Relaxed structures: Ta3V2CN4

In Ta3V2CN4, one Ta atom in 12 (site 1 of 2) was replaced by Ti or Zr. All runs used one cell of 40 atoms, in which the atoms and the lattice relaxed.

Ta3V2CN4 (P-6m2), relaxed in PBEsol:
{"group": "P-6m2", "cell": {"a": 2.876, "c": 13.848}, "sites": [["C", "1c", "1/3", "2/3", 0], ["N", "2h", "1/3", "2/3", 0.1899], ["N", "2h", "1/3", "2/3", 0.3961], ["Ta", "1f", "2/3", "1/3", 0.5], ["Ta", "2i", "2/3", "1/3", 0.2911], ["V", "2i", "2/3", "1/3", 0.0929]]}

Ta3V2CN4 (P-6m2), relaxed in r2SCAN+D3(BJ):
{"group": "P-6m2", "cell": {"a": 2.881, "c": 13.868}, "sites": [["C", "1c", "1/3", "2/3", 0], ["N", "2h", "1/3", "2/3", 0.1901], ["N", "2h", "1/3", "2/3", 0.3961], ["Ta", "1f", "2/3", "1/3", 0.5], ["Ta", "2i", "2/3", "1/3", 0.2911], ["V", "2i", "2/3", "1/3", 0.0924]]}

Ta3V2CN4 (P-6m2), relaxed in HSE06:
{"group": "P-6m2", "cell": {"a": 2.879, "c": 13.838}, "sites": [["C", "1e", "2/3", "1/3", 0], ["N", "2i", "2/3", "1/3", 0.1894], ["N", "2i", "2/3", "1/3", 0.3959], ["Ta", "1d", "1/3", "2/3", 0.5], ["Ta", "2h", "1/3", "2/3", 0.2907], ["V", "2h", "1/3", "2/3", 0.0919]]}

Ti substituting for Ta (site 1 of 2) in Ta3V2CN4 (P-6m2), 1 in 12, relaxed in r2SCAN:
{"group": "P3m1", "cell": {"a": 5.776, "c": 13.867}, "sites": [["C", "1b", "1/3", "2/3", 0.0003], ["C", "3d", 0.3331, 0.1666, 0.0006], ["N", "1b", "1/3", "2/3", 0.1909], ["N", "1b", "1/3", "2/3", 0.3952], ["N", "1b", "1/3", "2/3", 0.6036], ["N", "1b", "1/3", "2/3", 0.8096], ["N", "3d", 0.3319, 0.1659, 0.191], ["N", "3d", 0.3329, 0.1665, 0.3956], ["N", "3d", 0.3331, 0.1666, 0.6033], ["N", "3d", 0.3331, 0.1666, 0.8096], ["Ta", "1a", 0, 0, 0.4979], ["Ta", "1a", 0, 0, 0.7084], ["Ta", "3d", 0, 0.5, 0.7085], ["Ta", "3d", 0.5003, 0.0006, 0.4993], ["Ta", "3d", 0.5008, 0.0016, 0.291], ["Ti", "1a", 0, 0, 0.2911], ["V", "1a", 0, 0, 0.0951], ["V", "1a", 0, 0, 0.9082], ["V", "3d", 0, 0.5, 0.9078], ["V", "3d", 0.5005, 0.001, 0.0932]]}

Ti substituting for Ta (site 1 of 2) in Ta3V2CN4 (P-6m2), 1 in 12, relaxed in PBEsol:
{"group": "P3m1", "cell": {"a": 5.742, "c": 13.805}, "sites": [["C", "1b", "1/3", "2/3", 0.0004], ["C", "3d", 0.3331, 0.1665, 0.0006], ["N", "1b", "1/3", "2/3", 0.1904], ["N", "1b", "1/3", "2/3", 0.3952], ["N", "1b", "1/3", "2/3", 0.6035], ["N", "1b", "1/3", "2/3", 0.8101], ["N", "3d", 0.3315, 0.1657, 0.1906], ["N", "3d", 0.3325, 0.1663, 0.3954], ["N", "3d", 0.3331, 0.1665, 0.6033], ["N", "3d", 0.3332, 0.1666, 0.8102], ["Ta", "1a", 0, 0, 0.4979], ["Ta", "1a", 0, 0, 0.7085], ["Ta", "3d", 0, 0.5, 0.7086], ["Ta", "3d", 0.5003, 0.0006, 0.4992], ["Ta", "3d", 0.5007, 0.0014, 0.291], ["Ti", "1a", 0, 0, 0.2912], ["V", "1a", 0, 0, 0.0955], ["V", "1a", 0, 0, 0.9077], ["V", "3d", 0, 0.5, 0.9073], ["V", "3d", 0.5004, 0.0008, 0.0937]]}

Ti substituting for Ta (site 1 of 2) in Ta3V2CN4 (P-6m2), 1 in 12, relaxed in r2SCAN+D3(BJ):
{"group": "P3m1", "cell": {"a": 5.754, "c": 13.825}, "sites": [["C", "1b", "1/3", "2/3", 0.0003], ["C", "3d", 0.3331, 0.1665, 0.0006], ["N", "1b", "1/3", "2/3", 0.1906], ["N", "1b", "1/3", "2/3", 0.3952], ["N", "1b", "1/3", "2/3", 0.6036], ["N", "1b", "1/3", "2/3", 0.8099], ["N", "3d", 0.3317, 0.1658, 0.1907], ["N", "3d", 0.3328, 0.1664, 0.3954], ["N", "3d", 0.3331, 0.1665, 0.6033], ["N", "3d", 0.3331, 0.1666, 0.8099], ["Ta", "1a", 0, 0, 0.4979], ["Ta", "1a", 0, 0, 0.7085], ["Ta", "3d", 0, 0.5, 0.7086], ["Ta", "3d", 0.5003, 0.0006, 0.4993], ["Ta", "3d", 0.5008, 0.0015, 0.291], ["Ti", "1a", 0, 0, 0.2911], ["V", "1a", 0, 0, 0.0951], ["V", "1a", 0, 0, 0.9082], ["V", "3d", 0, 0.5, 0.9078], ["V", "3d", 0.5005, 0.0009, 0.0932]]}

Ti substituting for Ta (site 1 of 2) in Ta3V2CN4 (P-6m2), 1 in 12, relaxed in HSE06:
{"group": "P3m1", "cell": {"a": 5.75, "c": 13.795}, "sites": [["C", "1b", "1/3", "2/3", 0.0003], ["C", "3d", 0.3334, 0.1667, 0.0007], ["N", "1b", "1/3", "2/3", 0.1898], ["N", "1b", "1/3", "2/3", 0.3948], ["N", "1b", "1/3", "2/3", 0.6039], ["N", "1b", "1/3", "2/3", 0.8108], ["N", "3d", 0.3312, 0.1656, 0.1899], ["N", "3d", 0.3325, 0.1663, 0.395], ["N", "3d", 0.3331, 0.1666, 0.6036], ["N", "3d", 0.3331, 0.1666, 0.8108], ["Ta", "1a", 0, 0, 0.498], ["Ta", "1a", 0, 0, 0.7089], ["Ta", "3d", 0.0001, 0.5, 0.709], ["Ta", "3d", 0.5003, 0.0005, 0.4993], ["Ta", "3d", 0.5008, 0.0017, 0.2906], ["Ti", "1a", 0, 0, 0.2907], ["V", "1a", 0, 0, 0.0945], ["V", "1a", 0, 0, 0.9088], ["V", "3d", 0.5002, 0.0004, 0.9085], ["V", "3d", 0.5006, 0.0011, 0.0925]]}

Zr substituting for Ta (site 1 of 2) in Ta3V2CN4 (P-6m2), 1 in 12, relaxed in r2SCAN:
{"group": "P3m1", "cell": {"a": 5.802, "c": 13.921}, "sites": [["C", "1b", "1/3", "2/3", 0.9998], ["C", "3d", 0.3337, 0.1668, 0.9993], ["N", "1b", "1/3", "2/3", 0.1912], ["N", "1b", "1/3", "2/3", 0.396], ["N", "1b", "1/3", "2/3", 0.6044], ["N", "1b", "1/3", "2/3", 0.8094], ["N", "3d", 0.333, 0.1665, 0.8092], ["N", "3d", 0.3338, 0.1669, 0.6044], ["N", "3d", 0.3383, 0.1691, 0.3988], ["N", "3d", 0.3409, 0.1704, 0.1876], ["Ta", "1a", 0, 0, 0.5005], ["Ta", "1a", 0, 0, 0.7089], ["Ta", "3d", 0.0001, 0.5, 0.709], ["Ta", "3d", 0.5003, 0.0005, 0.2913], ["Ta", "3d", 0.5005, 0.0009, 0.5006], ["V", "1a", 0, 0, 0.0914], ["V", "1a", 0, 0, 0.9073], ["V", "3d", 0.0011, 0.5005, 0.9075], ["V", "3d", 0.5016, 0.0032, 0.0924], ["Zr", "1a", 0, 0, 0.2908]]}

Zr substituting for Ta (site 1 of 2) in Ta3V2CN4 (P-6m2), 1 in 12, relaxed in PBEsol:
{"group": "P3m1", "cell": {"a": 5.768, "c": 13.857}, "sites": [["C", "1b", "1/3", "2/3", 0.9997], ["C", "3d", 0.3334, 0.1667, 0.9994], ["N", "1b", "1/3", "2/3", 0.1906], ["N", "1b", "1/3", "2/3", 0.396], ["N", "1b", "1/3", "2/3", 0.6044], ["N", "1b", "1/3", "2/3", 0.81], ["N", "3d", 0.3331, 0.1665, 0.8098], ["N", "3d", 0.3338, 0.1669, 0.6043], ["N", "3d", 0.3382, 0.1691, 0.3986], ["N", "3d", 0.3405, 0.1703, 0.1874], ["Ta", "1a", 0, 0, 0.5003], ["Ta", "1a", 0, 0, 0.7089], ["Ta", "3d", 0.0001, 0.5, 0.709], ["Ta", "3d", 0.5004, 0.0007, 0.2913], ["Ta", "3d", 0.5004, 0.0008, 0.5005], ["V", "1a", 0, 0, 0.0922], ["V", "1a", 0, 0, 0.9068], ["V", "3d", 0.0007, 0.5004, 0.9069], ["V", "3d", 0.5013, 0.0025, 0.0929], ["Zr", "1a", 0, 0, 0.2909]]}

Zr substituting for Ta (site 1 of 2) in Ta3V2CN4 (P-6m2), 1 in 12, relaxed in r2SCAN+D3(BJ):
{"group": "P3m1", "cell": {"a": 5.78, "c": 13.878}, "sites": [["C", "1b", "1/3", "2/3", 0.9998], ["C", "3d", 0.3336, 0.1668, 0.9993], ["N", "1b", "1/3", "2/3", 0.1908], ["N", "1b", "1/3", "2/3", 0.396], ["N", "1b", "1/3", "2/3", 0.6045], ["N", "1b", "1/3", "2/3", 0.8097], ["N", "3d", 0.333, 0.1665, 0.8096], ["N", "3d", 0.3338, 0.1669, 0.6044], ["N", "3d", 0.3382, 0.1691, 0.3987], ["N", "3d", 0.3407, 0.1704, 0.1874], ["Ta", "1a", 0, 0, 0.5004], ["Ta", "1a", 0, 0, 0.7089], ["Ta", "3d", 0.0001, 0.5, 0.7091], ["Ta", "3d", 0.5003, 0.0005, 0.2912], ["Ta", "3d", 0.5004, 0.0009, 0.5006], ["V", "1a", 0, 0, 0.0915], ["V", "1a", 0, 0, 0.9073], ["V", "3d", 0.0011, 0.5005, 0.9075], ["V", "3d", 0.5015, 0.003, 0.0924], ["Zr", "1a", 0, 0, 0.2907]]}

Zr substituting for Ta (site 1 of 2) in Ta3V2CN4 (P-6m2), 1 in 12, relaxed in HSE06:
{"group": "P3m1", "cell": {"a": 5.776, "c": 13.849}, "sites": [["C", "1b", "1/3", "2/3", 0.9998], ["C", "3d", 0.3341, 0.167, 0.9994], ["N", "1b", "1/3", "2/3", 0.1902], ["N", "1b", "1/3", "2/3", 0.3955], ["N", "1b", "1/3", "2/3", 0.6048], ["N", "1b", "1/3", "2/3", 0.8107], ["N", "3d", 0.3328, 0.1664, 0.8105], ["N", "3d", 0.3337, 0.1669, 0.6047], ["N", "3d", 0.338, 0.169, 0.3982], ["N", "3d", 0.3407, 0.1703, 0.1866], ["Ta", "1a", 0, 0, 0.5004], ["Ta", "1a", 0, 0, 0.7093], ["Ta", "3d", 0, 0.5, 0.7095], ["Ta", "3d", 0.5002, 0.0005, 0.2909], ["Ta", "3d", 0.5004, 0.0008, 0.5006], ["V", "1a", 0, 0, 0.0907], ["V", "1a", 0, 0, 0.9078], ["V", "3d", 0.0013, 0.5007, 0.9081], ["V", "3d", 0.502, 0.0041, 0.0918], ["Zr", "1a", 0, 0, 0.2903]]}
